Relaxed structures: Sr2TiRuO6

Biaxial strain was applied to Sr2TiRuO6 in the (001) plane. Positive strain is tensile. The atoms and the rest of the lattice relaxed, so that the only stress is the imposed one.

Sr2TiRuO6 (I4/m), -0.5% biaxial strain in the (001) plane, spin-polarized, relaxed in PBE (VASP):
{"group": "I4/m", "cell": {"a": 5.545, "c": 7.948}, "sites": [["O", "4e", 0, 0, 0.249], ["O", "8h", 0.2232, 0.7263, 0], ["Ru", "2b", 0, 0, 0.5], ["Sr", "4d", 0, 0.5, 0.25], ["Ti", "2a", 0, 0, 0]]}

Sr2TiRuO6 (I4/m), +0.5% biaxial strain in the (001) plane, spin-polarized, relaxed in PBE (VASP):
{"group": "I4/m", "cell": {"a": 5.601, "c": 7.891}, "sites": [["O", "4e", 0, 0, 0.2484], ["O", "8h", 0.2296, 0.732, 0], ["Ru", "2b", 0, 0, 0.5], ["Sr", "4d", 0, 0.5, 0.25], ["Ti", "2a", 0, 0, 0]]}

Sr2TiRuO6 (I4/m), +1% biaxial strain in the (001) plane, spin-polarized, relaxed in PBE (VASP):
{"group": "I4/m", "cell": {"a": 5.629, "c": 7.864}, "sites": [["O", "4e", 0, 0, 0.2482], ["O", "8h", 0.2327, 0.7348, 0], ["Ru", "2b", 0, 0, 0.5], ["Sr", "4d", 0, 0.5, 0.25], ["Ti", "2a", 0, 0, 0]]}

Sr2TiRuO6 (I4/m), +1% biaxial strain in the (001) plane, other dimensions held, spin-polarized, relaxed in PBE (VASP):
{"group": "I4/m", "cell": {"a": 5.629, "c": 7.919}, "sites": [["O", "4e", 0, 0, 0.2484], ["O", "8h", 0.2311, 0.7334, 0], ["Ru", "2b", 0, 0, 0.5], ["Sr", "4d", 0, 0.5, 0.25], ["Ti", "2a", 0, 0, 0]]}
